Relaxed structures: ScGe

The amount of Pb in ScGe was varied, by putting it in place of one Ge atom in cells of 32, 16 and 8 atoms. In each cell the atoms and the lattice relaxed.

ScGe (Pnma), relaxed in optB88-vdW (VASP):
{"group": "Pnma", "cell": {"a": 7.506, "b": 3.781, "c": 5.451}, "sites": [["Ge", "4c", 0.0455, 0.25, 0.6562], ["Sc", "4c", 0.1813, 0.25, 0.1243]]}

ScGe (Pnma), relaxed in SCAN (VASP):
{"group": "Pnma", "cell": {"a": 7.471, "b": 3.742, "c": 5.435}, "sites": [["Ge", "4c", 0.0448, 0.25, 0.6515], ["Sc", "4c", 0.1801, 0.25, 0.1216]]}

ScGe (Pnma), relaxed in HSE06 (our DFT code):
{"group": "Pnma", "cell": {"a": 7.481, "b": 3.741, "c": 5.431}, "sites": [["Ge", "4c", 0.0438, 0.25, 0.6509], ["Sc", "4c", 0.1807, 0.25, 0.1216]]}

ScGe (Pnma), relaxed in HISS (our DFT code):
{"group": "Pnma", "cell": {"a": 7.469, "b": 3.725, "c": 5.414}, "sites": [["Ge", "4c", 0.0438, 0.25, 0.65], ["Sc", "4c", 0.1806, 0.25, 0.1212]]}

Pb substituting for Ge in ScGe (Pnma), 6.25% Pb, relaxed in r2SCAN (our DFT code):
32
Lattice="-7.5276 0 -5.4682 7.5192 0 -5.4567 0.0042 -7.5622 5.4625" pbc="T T T"
Ge -0.369 -1.012 -9.09
Sc 2.471 -1.027 -7.544
Ge 0.322 -2.832 -7.383
Ge -3.438 -2.833 -6.289
Sc -1.378 -4.724 -6.156
Sc -1.422 -1.018 -6.091
Sc 1.348 -6.617 -4.815
Sc 1.357 -2.818 -4.807
Ge -4.109 -0.937 -4.653
Ge 3.414 -4.735 -4.647
Ge 3.437 -0.952 -4.629
Ge -0.365 -4.66 -3.628
Ge -0.335 -0.937 -3.549
Sc -2.412 -6.617 -3.423
Sc 5.109 -2.854 -3.394
Sc -2.414 -2.818 -3.4
Sc -5.122 -4.727 -2.062
Sc 2.475 -4.645 -2.082
Sc 2.401 -0.945 -2.057
Ge 0.326 -2.839 -1.92
Pb 0.365 -6.617 -1.825
Ge -3.419 -6.617 -0.837
Ge 4.093 -6.617 -0.815
Ge -3.434 -2.838 -0.827
Sc -1.373 -0.948 -0.693
Sc -1.418 -4.654 -0.629
Sc 1.362 -2.854 0.655
Sc 1.429 -6.617 0.813
Ge 3.441 -4.719 0.833
Ge -0.331 -4.734 1.913
Sc -2.405 -6.617 2.066
Ge 0.331 -6.617 3.566

Pb substituting for Ge in ScGe (Pnma), 6.25% Pb, relaxed in PBEsol (our DFT code):
32
Lattice="-7.4434 0 -5.4214 7.436 0 -5.4112 0.0037 -7.5144 5.4163" pbc="T T T"
Ge -0.36 -1.006 -9.017
Sc 2.438 -1.022 -7.48
Ge 0.315 -2.816 -7.315
Ge -3.405 -2.815 -6.238
Sc -1.367 -4.694 -6.106
Sc -1.407 -1.016 -6.041
Sc 1.334 -6.575 -4.772
Sc 1.347 -2.799 -4.765
Ge 3.379 -4.707 -4.606
Ge -4.061 -0.929 -4.611
Ge 3.405 -0.947 -4.586
Ge -0.356 -4.63 -3.601
Ge -0.326 -0.931 -3.523
Sc -2.38 -6.575 -3.399
Sc -2.385 -2.796 -3.372
Sc 5.055 -2.84 -3.367
Sc 2.442 -4.614 -2.064
Sc -5.069 -4.697 -2.042
Sc 2.371 -0.939 -2.037
Ge 0.319 -2.819 -1.899
Pb 0.356 -6.575 -1.803
Ge -3.38 -6.575 -0.838
Ge 4.039 -6.575 -0.816
Ge -3.401 -2.821 -0.822
Sc -1.364 -0.942 -0.69
Sc -1.403 -4.62 -0.625
Sc 1.351 -2.837 0.651
Sc 1.42 -6.575 0.811
Ge 3.409 -4.689 0.831
Ge -0.323 -4.705 1.893
Sc -2.375 -6.575 2.044
Ge 0.322 -6.575 3.541

Pb substituting for Ge in ScGe (Pnma), 6.25% Pb, relaxed in HSE06 (our DFT code):
32
Lattice="-7.5302 0 -5.4704 7.5216 0 -5.4585 0.0043 -7.5444 5.4644" pbc="T T T"
Ge -0.368 -1.008 -9.093
Sc 2.469 -1.025 -7.549
Ge 0.321 -2.826 -7.383
Ge -3.439 -2.827 -6.294
Sc -1.378 -4.714 -6.155
Sc -1.422 -1.016 -6.093
Sc 1.348 -6.601 -4.818
Sc 1.358 -2.812 -4.81
Ge -4.11 -0.935 -4.653
Ge 3.416 -4.724 -4.647
Ge 3.438 -0.95 -4.63
Ge -0.364 -4.65 -3.628
Ge -0.336 -0.934 -3.552
Sc -2.412 -6.601 -3.423
Sc -2.415 -2.811 -3.399
Sc 5.111 -2.848 -3.393
Sc -5.123 -4.716 -2.064
Sc 2.473 -4.633 -2.084
Sc 2.403 -0.943 -2.058
Ge 0.326 -2.832 -1.918
Pb 0.363 -6.601 -1.829
Ge -3.42 -6.601 -0.838
Ge 4.092 -6.601 -0.815
Ge -3.435 -2.831 -0.829
Sc -1.374 -0.945 -0.691
Sc -1.418 -4.642 -0.628
Sc 1.362 -2.846 0.655
Sc 1.428 -6.601 0.809
Ge 3.442 -4.709 0.834
Ge -0.331 -4.724 1.912
Sc -2.406 -6.601 2.069
Ge 0.332 -6.601 3.566

Pb substituting for Ge in ScGe (Pnma), 6.25% Pb, relaxed in HISS (our DFT code):
32
Lattice="-7.5195 0 -5.4541 7.5109 0 -5.4422 0.0043 -7.511 5.4481" pbc="T T T"
Ge -0.37 -1.005 -9.061
Sc 2.468 -1.02 -7.527
Ge 0.322 -2.814 -7.366
Ge -3.433 -2.814 -6.27
Sc -1.374 -4.693 -6.135
Sc -1.419 -1.01 -6.073
Sc 1.345 -6.572 -4.805
Sc 1.354 -2.801 -4.797
Ge 3.41 -4.702 -4.638
Ge -4.105 -0.931 -4.644
Ge 3.431 -0.946 -4.622
Ge -0.365 -4.629 -3.613
Ge -0.337 -0.93 -3.536
Sc -2.41 -6.572 -3.41
Sc -2.413 -2.799 -3.387
Sc 5.102 -2.834 -3.381
Sc -5.114 -4.695 -2.061
Sc 2.472 -4.613 -2.079
Sc 2.402 -0.938 -2.055
Ge 0.326 -2.82 -1.918
Pb 0.364 -6.572 -1.829
Ge -3.416 -6.572 -0.829
Ge 4.089 -6.572 -0.806
Ge -3.428 -2.819 -0.822
Sc -1.369 -0.941 -0.687
Sc -1.415 -4.624 -0.625
Sc 1.358 -2.833 0.651
Sc 1.424 -6.572 0.803
Ge 3.435 -4.688 0.826
Ge -0.332 -4.703 1.912
Sc -2.404 -6.572 2.066
Ge 0.333 -6.572 3.549

Pb substituting for Ge in ScGe (Pnma), 12.5% Pb, relaxed in r2SCAN (our DFT code):
16
Lattice="-0.0132 3.8093 -5.4942 -0.0132 -3.8093 -5.4942 -7.5722 0 -0.0181" pbc="T T T"
Ge -0.389 -1.007 -9.138
Sc -2.446 0.952 -8.926
Sc -5.096 -1.017 -7.591
Pb -7.228 0.952 -7.349
Ge -3.479 -2.857 -6.333
Ge -3.454 0.952 -6.332
Sc -1.455 -1.029 -6.157
Sc -1.455 2.933 -6.157
Sc -6.23 -2.857 -4.864
Ge -4.133 -0.963 -4.679
Sc -6.14 0.952 -4.714
Ge -4.133 2.868 -4.679
Ge -0.375 -0.897 -3.644
Sc -2.445 0.952 -3.44
Sc -5.082 -0.887 -2.097
Ge -7.25 0.952 -1.952

Pb substituting for Ge in ScGe (Pnma), 12.5% Pb, relaxed in PBEsol (our DFT code):
16
Lattice="-0.0124 3.7855 -5.4457 -0.0124 -3.7855 -5.4457 -7.4904 0 -0.0172" pbc="T T T"
Ge -0.376 -1 -9.061
Sc -2.415 0.946 -8.853
Sc -5.047 -1.012 -7.523
Pb -7.155 0.946 -7.275
Ge -3.449 -2.839 -6.279
Ge -3.422 0.946 -6.283
Sc -1.444 -1.025 -6.105
Sc -1.444 2.918 -6.105
Sc -6.156 -2.839 -4.819
Sc -6.063 0.946 -4.666
Ge -4.081 -0.956 -4.634
Ge -4.081 2.849 -4.634
Ge -0.364 -0.892 -3.616
Sc -2.415 0.946 -3.41
Sc -5.034 -0.881 -2.077
Ge -7.177 0.946 -1.929

Pb substituting for Ge in ScGe (Pnma), 12.5% Pb, relaxed in HSE06 (our DFT code):
16
Lattice="-0.013 3.8002 -5.4959 -0.013 -3.8002 -5.4959 -7.5735 0 -0.018" pbc="T T T"
Ge -0.386 -1.005 -9.142
Sc -2.444 0.95 -8.926
Sc -5.099 -1.013 -7.595
Pb -7.233 0.95 -7.353
Ge -3.479 -2.85 -6.338
Ge -3.457 0.95 -6.333
Sc -1.454 -1.027 -6.157
Sc -1.454 2.927 -6.157
Sc -6.232 -2.85 -4.865
Ge -4.132 -0.962 -4.679
Sc -6.14 0.95 -4.72
Ge -4.132 2.862 -4.679
Ge -0.373 -0.895 -3.646
Sc -2.445 0.95 -3.44
Sc -5.086 -0.887 -2.099
Ge -7.251 0.95 -1.951

Pb substituting for Ge in ScGe (Pnma), 12.5% Pb, relaxed in HISS (our DFT code):
16
Lattice="-0.013 3.7837 -5.4806 -0.013 -3.7837 -5.4806 -7.5613 0 -0.0178" pbc="T T T"
Ge -0.385 -1.002 -9.112
Sc -2.441 0.946 -8.897
Sc -5.088 -1.009 -7.575
Pb -7.221 0.946 -7.339
Ge -3.473 -2.838 -6.315
Ge -3.451 0.946 -6.308
Sc -1.45 -1.022 -6.137
Sc -1.45 2.913 -6.137
Sc -6.224 -2.838 -4.852
Ge -4.126 -0.959 -4.67
Sc -6.133 0.946 -4.711
Ge -4.126 2.85 -4.67
Ge -0.372 -0.89 -3.632
Sc -2.443 0.946 -3.429
Sc -5.075 -0.883 -2.095
Ge -7.239 0.946 -1.95

Pb substituting for Ge in ScGe (Pnma), 25% Pb, relaxed in r2SCAN (our DFT code):
8
Lattice="0 3.8468 0 0.0221 0 5.5726 7.6851 0 0.0305" pbc="T T T"
Sc 1.456 0.962 0.782
Ge 3.502 2.885 0.856
Ge 7.292 2.885 1.824
Sc 5.219 0.962 2.102
Sc 2.638 2.885 3.464
Pb 0.367 0.962 3.693
Ge 4.2 0.962 4.745
Sc 6.155 2.885 4.946

Pb substituting for Ge in ScGe (Pnma), 25% Pb, relaxed in PBEsol (our DFT code):
8
Lattice="0 3.82 0 0.0218 0 5.5183 7.6111 0 0.0302" pbc="T T T"
Sc 1.454 0.955 0.778
Ge 3.479 2.865 0.848
Ge 7.233 2.865 1.803
Sc 5.173 0.955 2.079
Sc 2.6 2.865 3.429
Pb 0.355 0.955 3.667
Ge 4.148 0.955 4.694
Sc 6.089 2.865 4.896

Pb substituting for Ge in ScGe (Pnma), 25% Pb, relaxed in optB88-vdW (VASP):
8
Lattice="0 3.8776 0 0.0242 0 5.5931 7.702 0 0.0335" pbc="T T T"
Sc 1.471 0.969 0.807
Ge 3.503 2.908 0.89
Ge 7.305 2.908 1.811
Sc 5.236 0.969 2.094
Sc 2.641 2.908 3.488
Pb 0.374 0.969 3.74
Ge 4.219 0.969 4.723
Sc 6.157 2.908 4.953

Pb substituting for Ge in ScGe (Pnma), 25% Pb, relaxed in SCAN (VASP):
8
Lattice="0 3.8514 0 0.0224 0 5.5687 7.6491 0 0.031" pbc="T T T"
Sc 1.446 0.963 0.779
Ge 3.483 2.889 0.861
Ge 7.26 2.889 1.822
Sc 5.189 0.963 2.092
Sc 2.619 2.889 3.476
Pb 0.365 0.963 3.691
Ge 4.183 0.963 4.741
Sc 6.139 2.889 4.938

Pb substituting for Ge in ScGe (Pnma), 25% Pb, relaxed in HSE06 (our DFT code):
8
Lattice="0 3.8387 0 0.0161 0 5.5736 7.6822 0 0.0223" pbc="T T T"
Sc 1.459 0.96 0.781
Ge 3.503 2.879 0.854
Ge 7.295 2.879 1.817
Sc 5.212 0.96 2.103
Sc 2.631 2.879 3.455
Pb 0.357 0.96 3.694
Ge 4.191 0.96 4.739
Sc 6.146 2.879 4.941

Pb substituting for Ge in ScGe (Pnma), 25% Pb, relaxed in HISS (our DFT code):
8
Lattice="0 3.8211 0 0.0154 0 5.5577 7.6792 0 0.0212" pbc="T T T"
Sc 1.455 0.955 0.778
Ge 3.497 2.866 0.847
Ge 7.287 2.866 1.812
Sc 5.208 0.955 2.1
Sc 2.635 2.866 3.445
Pb 0.36 0.955 3.676
Ge 4.193 0.955 4.731
Sc 6.144 2.866 4.927
